Relaxed structures: LaRhPd2Al4

One point defect at a time was put into LaRhPd2Al4: Al-on-Rh antisite; Pd-on-Rh antisite; La vacancy. The perfect cell has 32 atoms. Its lattice was held, and the atoms relaxed.

LaRhPd2Al4 (R-3m), relaxed in r2SCAN:
{"group": "R-3m", "cell": {"a": 4.241, "c": 27.747}, "sites": [["Al", "6c", 0, 0, 0.1352], ["Al", "6c", 0, 0, 0.4087], ["La", "3a", 0, 0, 0], ["Pd", "6c", 0, 0, 0.2297], ["Rh", "3b", 0, 0, 0.5]]}

LaRhPd2Al4 (R-3m), relaxed in PBEsol:
{"group": "R-3m", "cell": {"a": 4.227, "c": 27.296}, "sites": [["Al", "6c", 0, 0, 0.1344], ["Al", "6c", 0, 0, 0.4071], ["La", "3a", 0, 0, 0], ["Pd", "6c", 0, 0, 0.2303], ["Rh", "3b", 0, 0, 0.5]]}

LaRhPd2Al4 (R-3m), relaxed in r2SCAN+SOC:
{"group": "R-3m", "cell": {"a": 4.241, "c": 27.743}, "sites": [["Al", "6c", 0, 0, 0.1352], ["Al", "6c", 0, 0, 0.4087], ["La", "3a", 0, 0, 0], ["Pd", "6c", 0, 0, 0.2297], ["Rh", "3b", 0, 0, 0.5]]}

A neutral Al-on-Rh antisite in LaRhPd2Al4 (R-3m), 32-atom cell, relaxed in r2SCAN:
{"group": "R-3m", "cell": {"a": 8.483, "c": 27.747}, "sites": [["Al", "3a", 0, 0, 0], ["Al", "6c", 0, 0, 0.0936], ["Al", "6c", 0, 0, 0.3644], ["Al", "18h", 0.0056, 0.5028, 0.0913], ["Al", "18h", 0.0094, 0.5047, 0.3674], ["La", "3b", 0, 0, 0.5], ["La", "9d", 0, 0.5, 0.5], ["Pd", "6c", 0, 0, 0.2675], ["Pd", "18h", 0.0031, 0.5016, 0.728], ["Rh", "9e", 0, 0.5, 0]]}

A neutral Al-on-Rh antisite in LaRhPd2Al4 (R-3m), 32-atom cell, relaxed in PBEsol:
{"group": "R-3m", "cell": {"a": 8.455, "c": 27.296}, "sites": [["Al", "3a", 0, 0, 0], ["Al", "6c", 0, 0, 0.0954], ["Al", "6c", 0, 0, 0.3651], ["Al", "18h", 0.0057, 0.5029, 0.093], ["Al", "18h", 0.0094, 0.5047, 0.3681], ["La", "3b", 0, 0, 0.5], ["La", "9d", 0, 0.5, 0.5], ["Pd", "6c", 0, 0, 0.2666], ["Pd", "18h", 0.0028, 0.5014, 0.7288], ["Rh", "9e", 0, 0.5, 0]]}

A neutral Al-on-Rh antisite in LaRhPd2Al4 (R-3m), 32-atom cell, relaxed in r2SCAN+SOC:
{"group": "R-3m", "cell": {"a": 8.482, "c": 27.743}, "sites": [["Al", "3a", 0, 0, 0], ["Al", "6c", 0, 0, 0.0937], ["Al", "6c", 0, 0, 0.3645], ["Al", "18h", 0.0056, 0.5028, 0.0914], ["Al", "18h", 0.0094, 0.5047, 0.3674], ["La", "3b", 0, 0, 0.5], ["La", "9d", 0, 0.5, 0.5], ["Pd", "6c", 0, 0, 0.2675], ["Pd", "18h", 0.0032, 0.5016, 0.728], ["Rh", "9e", 0, 0.5, 0]]}

A neutral Pd-on-Rh antisite in LaRhPd2Al4 (R-3m), 32-atom cell, relaxed in r2SCAN:
{"group": "R-3m", "cell": {"a": 8.483, "c": 27.747}, "sites": [["Al", "6c", 0, 0, 0.0921], ["Al", "6c", 0, 0, 0.3644], ["Al", "18h", 0.0005, 0.5002, 0.0913], ["Al", "18h", 0.0028, 0.5014, 0.3655], ["La", "3b", 0, 0, 0.5], ["La", "9d", 0, 0.5, 0.5], ["Pd", "3a", 0, 0, 0], ["Pd", "6c", 0, 0, 0.2697], ["Pd", "18h", 0.0013, 0.5006, 0.2701], ["Rh", "9e", 0, 0.5, 0]]}

A neutral Pd-on-Rh antisite in LaRhPd2Al4 (R-3m), 32-atom cell, relaxed in PBEsol:
{"group": "R-3m", "cell": {"a": 8.455, "c": 27.296}, "sites": [["Al", "6c", 0, 0, 0.0937], ["Al", "6c", 0, 0, 0.3652], ["Al", "18h", 0.0004, 0.5002, 0.0929], ["Al", "18h", 0.0026, 0.5013, 0.3663], ["La", "3b", 0, 0, 0.5], ["La", "9d", 0, 0.5, 0.5], ["Pd", "3a", 0, 0, 0], ["Pd", "6c", 0, 0, 0.2691], ["Pd", "18h", 0.0012, 0.5006, 0.2695], ["Rh", "9e", 0, 0.5, 0]]}

A neutral Pd-on-Rh antisite in LaRhPd2Al4 (R-3m), 32-atom cell, relaxed in r2SCAN+SOC:
{"group": "R-3m", "cell": {"a": 8.482, "c": 27.743}, "sites": [["Al", "6c", 0, 0, 0.0921], ["Al", "6c", 0, 0, 0.3644], ["Al", "18h", 0.0005, 0.5002, 0.0913], ["Al", "18h", 0.0027, 0.5014, 0.3655], ["La", "3b", 0, 0, 0.5], ["La", "9d", 0, 0.5, 0.5], ["Pd", "3a", 0, 0, 0], ["Pd", "6c", 0, 0, 0.2697], ["Pd", "18h", 0.0013, 0.5006, 0.2701], ["Rh", "9e", 0, 0.5, 0]]}

A neutral La vacancy in LaRhPd2Al4 (R-3m), 32-atom cell, relaxed in r2SCAN:
{"group": "R-3m", "cell": {"a": 8.483, "c": 27.747}, "sites": [["Al", "6c", 0, 0, 0.1381], ["Al", "6c", 0, 0, 0.4092], ["Al", "18h", 0.0029, 0.5014, 0.8658], ["Al", "18h", 0.0173, 0.5087, 0.5929], ["La", "9e", 0, 0.5, 0], ["Pd", "6c", 0, 0, 0.2339], ["Pd", "18h", 0.0012, 0.5006, 0.2282], ["Rh", "3b", 0, 0, 0.5], ["Rh", "9d", 0, 0.5, 0.5]]}

A neutral La vacancy in LaRhPd2Al4 (R-3m), 32-atom cell, relaxed in PBEsol:
{"group": "R-3m", "cell": {"a": 8.455, "c": 27.296}, "sites": [["Al", "6c", 0, 0, 0.1381], ["Al", "6c", 0, 0, 0.4077], ["Al", "18h", 0.0035, 0.5018, 0.8669], ["Al", "18h", 0.0203, 0.5102, 0.595], ["La", "9e", 0, 0.5, 0], ["Pd", "6c", 0, 0, 0.2353], ["Pd", "18h", 0.0009, 0.5004, 0.2285], ["Rh", "3b", 0, 0, 0.5], ["Rh", "9d", 0, 0.5, 0.5]]}

A neutral La vacancy in LaRhPd2Al4 (R-3m), 32-atom cell, relaxed in r2SCAN+SOC:
{"group": "R-3m", "cell": {"a": 8.482, "c": 27.743}, "sites": [["Al", "6c", 0, 0, 0.1381], ["Al", "6c", 0, 0, 0.4092], ["Al", "18h", 0.0029, 0.5014, 0.8658], ["Al", "18h", 0.0173, 0.5087, 0.5929], ["La", "9e", 0, 0.5, 0], ["Pd", "6c", 0, 0, 0.2339], ["Pd", "18h", 0.0012, 0.5006, 0.2282], ["Rh", "3b", 0, 0, 0.5], ["Rh", "9d", 0, 0.5, 0.5]]}
